Relaxed structures: Hf2TiS5Se

One point defect at a time was put into a sheet of Hf2TiS5Se: Se-on-S antisite (site 2 of 5); S vacancy (site 3 of 5). The perfect cell has 27 atoms. Its lattice was held, and the atoms relaxed.

A sheet of Hf2TiS5Se, relaxed in r2SCAN+D3(BJ)-ATM:
27
Lattice="8.1272 7.0553 0 -10.1677 3.528 0 0 0 16.0676" pbc="T T F"
S -2.705 3.137 6.502
S -3.385 6.665 6.502
S 6.102 6.665 6.502
S 0.763 1.977 6.589
S -6.198 4.293 6.603
S 3.29 4.293 6.603
S 0.083 5.504 6.589
S 2.61 7.821 6.603
S -0.597 9.032 6.589
Hf -4.103 4.697 7.942
Hf 5.385 4.697 7.942
Hf 4.704 8.225 7.942
Ti -6.761 2.355 7.973
Hf -10.158 3.53 7.98
Hf -0.671 3.53 7.98
Ti -7.441 5.883 7.973
Ti 2.047 5.883 7.973
Hf -1.351 7.057 7.98
S -1.379 1.564 9.416
S -4.79 2.735 9.372
S -2.059 5.091 9.416
S -5.47 6.263 9.372
S 4.017 6.263 9.372
S -2.739 8.619 9.416
Se -8.061 3.934 9.554
Se 1.427 3.934 9.554
Se 0.747 7.462 9.554

A neutral Se-on-S antisite (site 2 of 5) in a sheet of Hf2TiS5Se, 27-atom cell, relaxed in r2SCAN:
27
Lattice="8.1554 7.0795 0 -10.2029 3.54 0 0 0 16.0676" pbc="T T F"
Se 0.769 1.984 6.401
S -2.726 3.147 6.514
S -3.396 6.688 6.518
S 6.112 6.685 6.514
S -6.207 4.297 6.612
S 3.308 4.323 6.612
S 0.084 5.534 6.602
S 2.623 7.848 6.613
S -0.595 9.053 6.602
Ti -6.78 2.362 7.978
Hf -0.69 3.556 7.987
Hf -4.12 4.713 7.951
Hf 5.4 4.713 7.951
Ti -7.455 5.906 7.98
Ti 2.057 5.906 7.978
Hf -1.352 7.082 7.992
Hf 4.718 8.253 7.957
Hf -2.049 10.602 7.987
S -1.372 1.571 9.408
S -4.807 2.744 9.383
S -2.067 5.109 9.423
S -5.484 6.286 9.376
S 4.03 6.285 9.383
S -2.749 8.648 9.423
Se 1.428 3.934 9.542
Se -8.097 3.959 9.542
Se 0.753 7.488 9.564

A neutral Se-on-S antisite (site 2 of 5) in a sheet of Hf2TiS5Se, 27-atom cell, relaxed in PBEsol:
27
Lattice="8.0261 6.9701 0 -10.0421 3.4865 0 0 0 16.0676" pbc="T T F"
Se 0.77 1.956 6.383
S -2.678 3.095 6.499
S -3.343 6.586 6.503
S 6.019 6.587 6.499
S -6.12 4.227 6.605
S 3.244 4.256 6.605
S 0.086 5.448 6.583
S 2.576 7.727 6.603
S -0.583 8.916 6.583
Hf -4.06 4.645 7.949
Hf 5.312 4.635 7.949
Ti -6.667 2.328 7.97
Hf -0.681 3.504 7.986
Ti -7.356 5.812 7.991
Ti 2.03 5.815 7.97
Hf -1.321 6.976 7.991
Hf 4.646 8.126 7.961
Hf -2.017 10.436 7.986
S -1.349 1.548 9.426
S -4.739 2.701 9.397
S -2.032 5.029 9.436
S -5.396 6.19 9.39
S 3.959 6.186 9.397
S -2.704 8.518 9.436
Se -7.968 3.901 9.558
Se 1.407 3.872 9.558
Se 0.741 7.373 9.576

A neutral Se-on-S antisite (site 2 of 5) in a sheet of Hf2TiS5Se, 27-atom cell, relaxed in r2SCAN+D3(BJ)-ATM:
27
Lattice="8.1272 7.0553 0 -10.1677 3.528 0 0 0 16.0676" pbc="T T F"
Se 0.766 1.977 6.398
S -2.717 3.136 6.51
S -3.384 6.665 6.515
S 6.091 6.662 6.51
S -6.186 4.282 6.609
S 3.296 4.308 6.609
S 0.084 5.515 6.598
S 2.613 7.822 6.609
S -0.592 9.022 6.598
Ti -6.757 2.354 7.978
Hf -0.688 3.544 7.987
Hf -4.106 4.697 7.952
Hf 5.381 4.696 7.952
Ti -7.43 5.885 7.98
Ti 2.049 5.886 7.978
Hf -1.347 7.058 7.992
Hf 4.702 8.224 7.957
Hf -2.041 10.566 7.987
S -1.367 1.566 9.412
S -4.791 2.734 9.386
S -2.059 5.092 9.426
S -5.465 6.264 9.38
S 4.016 6.264 9.386
S -2.739 8.619 9.426
Se -8.069 3.946 9.545
Se 1.424 3.92 9.545
Se 0.75 7.462 9.567

A neutral S vacancy (site 3 of 5) in a sheet of Hf2TiS5Se, 27-atom cell, spin-polarized, relaxed in r2SCAN:
26
Lattice="8.1554 7.0795 0 -10.2029 3.54 0 0 0 16.0676" pbc="T T F"
S -2.63 3.05 6.455
S -3.442 6.679 6.535
S 6.166 6.81 6.455
S 0.587 1.949 6.557
S 0.053 5.499 6.614
S 2.665 7.857 6.598
S -0.636 9.074 6.614
S 3.361 4.24 6.678
S -6.189 4.394 6.678
Hf -3.961 4.531 7.72
Hf 5.48 4.941 7.72
Ti 2.466 2.311 7.818
Ti 2.042 5.952 7.981
Hf -1.326 7.087 7.974
Ti 1.379 9.394 7.981
Hf -10.147 3.535 8.12
Hf -0.632 3.566 8.12
Hf 4.666 8.243 8.054
S -4.77 2.838 9.375
S -2.168 5.115 9.397
S 4.1 6.212 9.375
S -2.841 8.605 9.397
S -1.391 1.568 9.483
Se 1.511 3.902 9.562
Se -8.032 4.019 9.562
Se 0.725 7.483 9.585

A neutral S vacancy (site 3 of 5) in a sheet of Hf2TiS5Se, 27-atom cell, spin-polarized, relaxed in PBEsol (doubtful):
26
Lattice="8.0261 6.9701 0 -10.0421 3.4865 0 0 0 16.0676" pbc="T T F"
S 0.599 1.923 6.54
S -2.583 2.994 6.456
S -3.379 6.579 6.508
S 6.07 6.716 6.456
S 3.285 4.176 6.637
S -6.112 4.316 6.637
S 0.068 5.406 6.594
S 2.607 7.733 6.592
S -0.615 8.949 6.594
Hf -3.908 4.473 7.729
Hf 5.389 4.85 7.729
Ti 2.442 2.278 7.8
Ti 2.008 5.852 7.982
Hf -1.291 6.981 7.97
Ti 1.352 9.256 7.982
Hf -10.007 3.48 8.127
Hf -0.642 3.505 8.127
Hf 4.601 8.117 8.08
S -4.717 2.809 9.393
S -2.139 5.044 9.413
S 4.02 6.094 9.393
S -2.799 8.464 9.413
S -1.366 1.544 9.532
Se 1.504 3.837 9.563
Se -7.891 3.969 9.563
Se 0.734 7.372 9.595

A neutral S vacancy (site 3 of 5) in a sheet of Hf2TiS5Se, 27-atom cell, spin-polarized, relaxed in r2SCAN+D3(BJ)-ATM:
26
Lattice="8.1272 7.0553 0 -10.1677 3.528 0 0 0 16.0676" pbc="T T F"
S -2.62 3.039 6.453
S -3.427 6.657 6.525
S 6.145 6.788 6.453
S 0.584 1.942 6.557
S 0.055 5.48 6.61
S 2.654 7.83 6.596
S -0.632 9.044 6.61
S 3.346 4.226 6.671
S -6.171 4.377 6.671
Hf -3.949 4.518 7.718
Hf 5.461 4.92 7.718
Ti 2.46 2.304 7.823
Ti 2.036 5.929 7.981
Hf -1.322 7.063 7.975
Ti 1.373 9.364 7.981
Hf -10.112 3.523 8.12
Hf -0.63 3.553 8.12
Hf 4.652 8.215 8.057
S -4.756 2.832 9.378
S -2.164 5.1 9.4
S 4.085 6.186 9.378
S -2.834 8.572 9.4
S -1.386 1.562 9.49
Se 1.507 3.89 9.567
Se -8.002 4.005 9.567
Se 0.725 7.458 9.586
